Crystal record: Co2OF2 (I4/mmm)

The starting structure is that of Pb2OF2 (P42/nmc), with Pb replaced by Co.

Method
VASP relaxed the atoms and the lattice in PBE+U, with PBE PAW potentials (O, F, Co), a 520 eV cutoff, Gaussian smearing of 0.05 eV, U = 3.32 eV on Co d and 3×3×4 k-points along the computed cell's own vectors. r2SCAN was run once at that geometry, with no U, from the same starting spins. The spins are collinear and spin–orbit coupling is left out, so no moment has an orbital part. An atom's moment is the part within a sphere round it, so the atoms' moments needn't add up to the cell's. In a test, such moments on V to Ni lay typically 0.2 to 0.4 μB from measured ordered moments. In a test, a search of spin orders like the one below ended with antiparallel spins for three in four known antiferromagnets, and with parallel ones for seven in eight ferromagnets.

Computing times, on virtual CPUs of a shared Intel Xeon server
Method | k-points | Work | Runs | Total CPU time
PBE+U (VASP) | 3×3×4 | 1 cell of 20 atoms, relaxed | 6 | 2.8 h
r2SCAN (VASP) | 3×3×4 | 1 cell of 20 atoms, fixed geometry | 1 | 66 min
A total includes any relaxation, mostly from another method's geometry, and further runs for band edges, spin states, other properties or references, whose cells and meshes can differ.

The atoms moved far, or the cell changed much in shape, as it relaxed. So its bonds may not be those of the starting structure. The PBE+U formation energy is against the pure elements, each relaxed by the same method but with no U on Co. It includes the fitted corrections of Wang et al. (2021) that the Materials Project uses: −0.687 eV for each O, −0.462 eV for each F and −1.638 eV for each Co. In a test on known compounds, such values lay typically 0.05 eV per atom from measured enthalpies, and over 0.18 in one case of ten. It doesn't show whether the crystal is stable against other compounds.

Structure
The crystal is tetragonal (I4/mmm). Its 20-atom cell in JSON:
{"lattice_angstrom": [[8.213, 0.0, 0.0], [0.0, 8.213, 0.0], [0.0, 0.0, 5.6624]], "species": ["O", "O", "O", "O", "F", "F", "F", "F", "F", "F", "F", "F", "Co", "Co", "Co", "Co", "Co", "Co", "Co", "Co"], "fractional": [[0.0, 0.5, 0.25], [0.0, 0.5, 0.75], [0.5, 0.0, 0.25], [0.5, 0.0, 0.75], [0.687, 0.313, 0.5], [0.187, 0.187, 0.0], [0.813, 0.813, 0.0], [0.313, 0.687, 0.5], [0.187, 0.813, 0.0], [0.687, 0.687, 0.5], [0.313, 0.313, 0.5], [0.813, 0.187, 0.0], [0.1698, 0.5, 0.5], [0.8302, 0.5, 0.5], [0.0, 0.3302, 0.0], [0.0, 0.6698, 0.0], [0.5, 0.1698, 0.5], [0.3302, 0.0, 0.0], [0.6698, 0.0, 0.0], [0.5, 0.8302, 0.5]]}

Spin moments in μB, in the same order of atoms:
PBE+U: 0.00 0.00 0.00 0.00 0.00 0.00 0.00 0.00 0.00 0.00 0.00 0.00 2.69 2.69 −2.69 −2.69 −2.69 2.69 2.69 −2.69
r2SCAN: 0.00 0.00 0.00 0.00 0.00 0.00 0.00 0.00 0.00 0.00 0.00 0.00 2.62 2.62 −2.62 −2.62 −2.62 2.62 2.62 −2.62

Results
Net spin moment of the 20-atom cell: PBE+U gives 0.00 μB, r2SCAN gives 0.00 μB
Formation energy: PBE+U gives −1.832 eV/atom
Volume: PBE+U gives 19.10 Å³ per atom

In PBE+U the state given has antiparallel spins that cancel, and a gap at the computed k-points. Its spins started with sizes of 4 μB on Co. The crystal was first relaxed from a start with parallel spins, and two other patterns of signs were then tried at that geometry. The lower lay 57 meV per atom of Co below the first state, so it was relaxed in its turn and is the one given. The first had parallel spins, with a net moment of 24.00 μB for this cell. An order that wasn't tried may lie lower. The relaxation kept the symmetry of the atoms and their starting spins. Any distortions of under 0.02 Å were then averaged out. The crystal started in the space group P42/nmc and ended in I4/mmm. That change may belong to this one state at 0 K, and need not be seen in a sample.